Relaxed structures: Ga2AlAsSb2

In Ga2AlAsSb2, one Al atom in 5 was replaced by Si or Sn. All runs used one cell of 30 atoms, in which the atoms and the lattice relaxed.

Ga2AlAsSb2 (Imm2), relaxed in PBEsol (GPAW):
{"group": "Imm2", "cell": {"a": 4.224, "b": 12.686, "c": 5.971}, "sites": [["Al", "2a", 0, 0, 0.0234], ["As", "2b", 0, 0.5, 0.7481], ["Ga", "4d", 0, 0.3413, 0.9888], ["Sb", "4d", 0, 0.1656, 0.7502]]}

Si substituting for Al in Ga2AlAsSb2 (Imm2), 1 in 5, relaxed in PBEsol (GPAW):
30
Lattice="-6.381 -6.3422 2.9683 6.381 -6.3422 -2.9683 8.5118 0 5.9446" pbc="T T T"
Sb 4.271 -8.452 -1.466
Sb 4.271 -4.232 -1.466
Al -0.003 -6.342 0.156
Al 4.263 -6.342 0.15
Al 8.499 -6.342 0.153
As 10.674 -6.342 1.444
Sb 2.094 -10.591 1.491
As -2.134 -6.342 1.469
As 2.13 -6.342 1.455
As 6.38 -6.342 1.476
Sb 2.094 -2.093 1.491
Ga 6.389 -8.352 2.93
Ga 10.673 -8.364 2.905
Ga -2.151 -8.335 2.926
Ga 2.135 -8.339 2.903
Ga -2.151 -4.35 2.926
Ga 2.135 -4.345 2.903
Ga 6.389 -4.332 2.93
Ga 10.673 -4.321 2.905
Sb 8.533 -8.418 4.442
Sb 8.533 -4.267 4.442
Sb 0 -8.412 4.472
Sb 4.254 -8.437 4.457
Sb 0 -4.273 4.472
Sb 4.254 -4.247 4.457
Ga 8.494 -10.65 5.857
Ga 8.494 -2.034 5.857
Si 0.004 -6.342 6.074
Al 4.256 -6.342 6.085
As 2.095 -6.342 7.384

Sn substituting for Al in Ga2AlAsSb2 (Imm2), 1 in 5, relaxed in PBEsol (GPAW):
30
Lattice="-6.4265 -6.3642 2.9924 6.4265 -6.3642 -2.9924 8.5728 0 5.9936" pbc="T T T"
Sb 4.269 -8.446 -1.516
Sb 4.269 -4.283 -1.516
Al 0.027 -6.364 0.139
Al 8.475 -6.364 0.146
Al 4.26 -6.364 0.154
Sb 2.16 -10.624 1.503
As -2.081 -6.364 1.474
As 2.142 -6.364 1.477
As 6.374 -6.364 1.496
Sb 2.16 -2.105 1.503
As 10.527 -6.364 1.553
Ga -2.167 -8.394 2.889
Ga 2.188 -8.382 2.913
Ga -2.167 -4.334 2.889
Ga 2.188 -4.347 2.913
Ga 6.426 -8.369 2.953
Ga 10.684 -8.402 2.952
Ga 6.426 -4.36 2.953
Ga 10.684 -4.327 2.952
Sb 0.003 -8.574 4.386
Sb 0.003 -4.154 4.386
Sb 4.291 -8.467 4.502
Sb 8.562 -8.478 4.504
Sb 4.291 -4.262 4.502
Sb 8.562 -4.251 4.504
Ga 8.59 -10.685 5.965
Ga 8.59 -2.043 5.965
Al 4.382 -6.364 6.142
Sn 0.005 -6.364 6.158
As 2.328 -6.364 7.561
